Computed properties of NaCuIn2Se4 (Aem2)

NaCuIn2Se4 was built from AgCuIn2Se4 (I-42m) by replacing Ag by Na, then rearranging the Na and In atoms into a pattern of space group Aem2.

We optimised the atoms and lattice with plane-wave r2SCAN in VASP, keeping the symmetry. We then ran the hybrid HSE06 (VASP) on the result. For comparison we relaxed it with PBEsol (GPAW).

Computing times, on virtual CPUs of a shared Intel Xeon server
Method | k-points | One run
r2SCAN (VASP) | 4×4×3 | not given
PBEsol (GPAW) | 4×4×3 | 4.3 min on 2 CPUs
Hartree-Fock (VASP) | 2×2×2 | not given
HSE06 (VASP) | 2×2×2 | not given
One run is the wall time to compute the 16-atom cell from scratch, at fixed geometry with those k-points, plus any analysis of its bands, orbitals and charges, which differs between methods.

Optical values are for the mean permittivity over polarisations, from direct transitions, broadened by 0.1 eV or more, and lack excitons, local fields and phonons. They have a k-mesh of their own (6×6×4), which can leave them a few per cent off. For HSE06 they come from the transitions of r2SCAN, all moved by the difference between the direct gaps, which can jump by a few tenths of an eV where that gap changes its k-point or its bands. The onset of absorption is not the band gap. In tests on known crystals, it was typically 23% too low in PBEsol and 8% too low in r2SCAN, but 9% too high with the hybrid HSE06. In tests on transparent crystals, the index at 589 nm was typically 11% too high in PBEsol and 6% too high in r2SCAN, and 3 or 4% off with the hybrid HSE06.

Orthorhombic, Aem2 (No. 39), with a = 8.554 Å, b = 8.421 Å, c = 12.218 Å
Cu 4c (0.254, 1/4, 0.2495)
Se 8d (0.260, 0.014, 0.1356), 4c (0.016, 1/4, 0.3526), 4c (0.490, 1/4, 0.3723)
In 4c (0.239, 1/4, 0.7499), 4b (1/2, 0, 0.0087)
Na 4a (0, 0, 0.4957)

Na has 4 Se at 2.74 to 2.81 Å; In has 4 Se at 2.52 to 2.76 Å; Cu has 4 Se at 2.39 to 2.52 Å.

Property | Method and value
Band gap (eV) | r2SCAN gives 0.24, HSE06 gives 0.84, PBEsol gives 0.00
Formation energy (eV/atom) | r2SCAN gives −0.716, PBEsol gives −0.530
Volume per atom (Å³) | r2SCAN gives 27.50, PBEsol gives 27.08
Onset of strong absorption (10 per μm), in eV | r2SCAN gives 1.76, HSE06 gives 2.09
Reflectance at 589 nm (%) | r2SCAN gives 30.0, HSE06 gives 25.7, PBEsol gives 31.0
Refractive index at 589 nm | r2SCAN gives 2.96, HSE06 gives 2.96, PBEsol gives 2.75

The r2SCAN gap is so narrow that the bands may be crossed or inverted. Hartree-Fock typically makes a semiconductor's gap 5.9 eV too wide. Hartree-Fock in the program VASP disagrees on the band gap, giving 6.94 eV.

At 0 K, PBEsol finds it unstable against strain. In r2SCAN another ordering, of space group C2, lies 34 meV/atom lower.